Au2MgGeS4 (I-42m)

This crystal was modelled from Au2ZnSnS4 (I-42m; itself made from Ag2ZnSnS4 by substitution) by replacing Sn by Ge, then replacing Zn by Mg.

Method
Structure relaxed by PBEsol in the program VASP. Relaxed separately: the machine-learned potential MACE-MPA-0.

Computing times, on virtual CPUs of a shared server
Method | k-points | One run
PBEsol (VASP) | 8×8×8 | 2.1 min on 2 CPUs
MACE-MPA-0 | n/a | under 1 s on 1 CPU
One run is the wall time to compute the 8-atom cell from scratch, at fixed geometry with those k-points, plus any analysis of its bands, orbitals and charges, which differs between methods.

A machine-learned potential finds that this structure, once disturbed, distorts and gains at least 57 meV per atom. The formation energy's elemental references include the S8 molecule.

Structure
The crystal is tetragonal, I-42m (No. 121), with a = 5.593 Å, c = 11.028 Å. Its sites are S 8i (0.233, 0.233, 0.3819); Mg 2a (0, 0, 0); Ge 2b (0, 0, 1/2); Au 4d (0, 1/2, 1/4). Mg has 4 S at 2.48 Å; Ge has 4 S at 2.25 Å; Au has 4 S at 2.46 Å.

Stability
At 0 K, MACE-MPA-0 finds it unstable, with imaginary vibration at the zone centre (down to 30i cm⁻¹).

Properties
Property | Method and value
Formation energy (eV/atom) | PBEsol gives −0.393, MACE-MPA-0 gives −0.381
Volume per atom (Å³) | PBEsol gives 21.56, MACE-MPA-0 gives 22.56

It has no band gap in PBEsol.